Trigonal InGa2As2Sb from first principles

The starting structure is that of GaAs (F-43m), with 1/3 of the Ga replaced by In and 1/3 of the As replaced by Sb in one ordered arrangement.

LDA: plane-wave DFT (VASP), gave the structure
MACE-MPA-0: machine-learned potential, relaxed for itself

Computing times, on virtual CPUs of a shared server
Method | k-points | One run
LDA (VASP) | 11×11×4 | 2.5 min on 1 CPU
r2SCAN (VASP) | 11×11×4 | 2.1 min on 6 CPUs
MACE-MPA-0 | n/a | under 1 s on 1 CPU
One run is the wall time to compute the 6-atom cell from scratch, at fixed geometry with those k-points, plus any analysis of its bands, orbitals and charges, which differs between methods.

The density of states is a broadened average over interpolated bands, and can be 20% or more from the value at the Fermi level itself. The orbitals' densities at the program's own Fermi level add up to more than the LDA density of states. Two such values in three are over 10% too low, and some by half.

The crystal is trigonal, P3m1 (No. 156), with a = 4.178 Å, c = 10.249 Å. Its sites are Ga 1a (0, 0, 0.0063), 1c (2/3, 1/3, 0.6598); As 1c (2/3, 1/3, 0.4235), 1b (1/3, 2/3, 0.0774); In 1b (1/3, 2/3, 0.3328); Sb 1a (0, 0, 0.7501).

At 0 K, MACE-MPA-0 finds no imaginary vibration in a supercell of 24 atoms.

Property | LDA | MACE-MPA-0
Formation energy (eV/atom) | −0.185 | −0.224
Volume per atom (Å³) | 25.82 | 27.88
Bulk modulus (GPa) | n/a | 51
Density of states at E_F (states/eV per atom) | 0.03 | n/a

It has no band gap in LDA.